Crystal record: Sr4ZnO5 (I4/mmm)

Sr4ZnO5 was modelled from Sr4CaS5 (I4/mmm) by replacing Ca by Ba, then replacing S by O, then replacing Ba by Zn.

How was it computed?
Our DFT code relaxed the cell in r2SCAN, with our DFT code's soft PAW datasets, plane waves to 500 eV, Gaussian smearing of 0.02 eV. That geometry also served for the hybrid HSE06 (VASP). A copy was also relaxed with PBEsol (our DFT code).

Computing times, on virtual CPUs of a shared AMD EPYC server
Method | k-points | One run
r2SCAN (our DFT code) | 7×7×7 | 51 s on 1 CPU
PBEsol (our DFT code) | 7×7×7 | 27 s on 1 CPU
MGGAC (VASP) | 7×7×7 | not given
r2SCAN0+SOC (our DFT code) | 4×4×4 | 1.9 min on 6 CPUs
HSE06 (VASP) | 4×4×4 | not given
One run is the wall time to compute the 10-atom cell from scratch, at fixed geometry with those k-points, plus any analysis of its bands, orbitals and charges, which differs between methods.

A machine-learned potential finds that this structure, once disturbed, distorts and gains at least 60 meV per atom.

Where are the atoms?
The crystal is tetragonal (I4/mmm). Its primitive cell in POSCAR format:
Sr4ZnO5
1.0
0 -3.5992 0
-3.5992 0 0
1.7996 -1.7996 -12.2985
O Zn Sr
5 1 4
Direct
0.5 0.5 0
0.0852 0.9148 0.8295
0.9148 0.0852 0.1705
0.3005 0.6995 0.3991
0.6995 0.3005 0.6009
0 0 0
0.197 0.803 0.6059
0.803 0.197 0.3941
0.409 0.591 0.182
0.591 0.409 0.818

What does the calculation predict?
Band gap (eV): r2SCAN gives 2.74, HSE06 gives 3.61, PBEsol gives 2.23
Formation energy (eV/atom): r2SCAN gives −2.577, PBEsol gives −2.421
Volume per atom (Å³): r2SCAN gives 15.93, PBEsol gives 15.62
Bulk modulus (GPa): PBEsol gives 91

In r2SCAN the gap is indirect; the valence edge is mainly O p; the conduction edge is mainly Sr s, Zn s and O s. r2SCAN0 typically makes a semiconductor's gap 0.7 eV too wide. The hybrid r2SCAN0+SOC in our DFT code disagrees on the band gap, giving 4.69 eV.

What is known of its stability?
At 0 K, r2SCAN finds it unstable, with imaginary vibration at the zone centre (down to 238i cm⁻¹).